Monoclinic CsRb2AuC4N4 from first principles

This crystal was built from K3CuC4N4 (R3c) by replacing Cu by Au, then replacing K by Cs, then replacing 66.7% of the Cs by Rb in an ordered pattern. The last r2SCAN run on this cell left a force of 0.07 eV/Å, so it isn't at rest in the electronic state that this run found.

How was it computed?
The DFT code relaxed the cell in r2SCAN, with the DFT code's soft PAW datasets, plane waves to 500 eV, Gaussian smearing of 0.02 eV. A copy was also relaxed with the hybrid HSE06 and the machine-learned potential PET-MAD-S 1.6.

Computing times, on virtual CPUs of a shared AMD EPYC server
Method | k-points | One run
r2SCAN | 3×3×3 | 2.4 min on 1 CPU
r2SCAN+D3(BJ)-ATM | 3×3×3 | 56 s on 2 CPUs
HSE06 | 2×2×2 | 76 s on 2 CPUs
HISS+SOC | 2×2×2 | 2.5 min on 12 CPUs
PET-MAD-S 1.6 | n/a | under 1 s on 1 CPU
One run is the wall time to compute the 24-atom cell from scratch, at fixed geometry with those k-points, plus any analysis of its bands, orbitals and charges, which differs between methods. Semilocal runs correct the energies, forces and stresses of HSE06 and HISS+SOC for a coarse k-mesh, and a single run's time leaves them out.

The formation energy's elemental references include diamond-cubic C. The HSE06 k-mesh is coarse, which can put its gap about 0.05 eV off.

Where are the atoms?
data_CsRb2AuC4N4
_symmetry_space_group_name_H-M 'Cc'
_symmetry_Int_Tables_number 9
_cell_length_a 13.92
_cell_length_b 10.465
_cell_length_c 8.376
_cell_angle_alpha 90
_cell_angle_beta 112.98
_cell_angle_gamma 90
loop_
_atom_site_label
_atom_site_fract_x
_atom_site_fract_y
_atom_site_fract_z
C1 0.417 0.2695 0.3274
C2 0.2637 0.4464 0.468
C3 0.3828 0.1616 0.6877
C4 0.1725 0.1541 0.2961
N1 0.4782 0.282 0.2648
N2 0.4308 0.1109 0.8193
N3 0.1024 0.0893 0.2131
N4 0.2335 0.5519 0.4491
Cs1 0.2409 0.145 0.9536
Rb1 0.4595 0.5762 0.4164
Rb2 0.0692 0.4375 0.0962
Au1 0.3082 0.2553 0.4496

What does the calculation predict?
Method | Band gap (eV) | Formation energy (eV/atom) | Volume per atom (Å³) | Bulk modulus (GPa)
r2SCAN | 4.55 | −0.272 | 23.40 | n/a
HSE06 | 5.42 | −0.168 | 24.32 | n/a
PET-MAD-S 1.6 | n/a | −0.265 | 23.47 | 15

In r2SCAN the gap is nearly direct.

What is known of its stability?
At 0 K, r2SCAN finds a vibration that is very soft or unstable, though HSE06 finds no imaginary vibration at the zone centre.